Relaxed structures: B2AsSb

In B2AsSb, a fraction x of the Sb atoms was replaced by Bi. Every composition used one cell of 16 atoms with 4 of these sites, and the atoms and the lattice relaxed.

B4As2BiSb (P-42m), relaxed in PBE (GPAW):
{"group": "P-42m", "cell": {"a": 5.087, "c": 5.126}, "sites": [["As", "2e", 0, 0.5, 0], ["B", "4n", 0.245, 0.245, 0.2254], ["Bi", "1b", 0.5, 0.5, 0.5], ["Sb", "1c", 0, 0, 0.5]]}

B2AsBi (P-4m2), relaxed in PBE (GPAW):
{"group": "P-4m2", "cell": {"a": 3.632, "c": 5.202}, "sites": [["As", "1a", 0, 0, 0], ["B", "2g", 0, 0.5, 0.7802], ["Bi", "1c", 0.5, 0.5, 0.5]]}
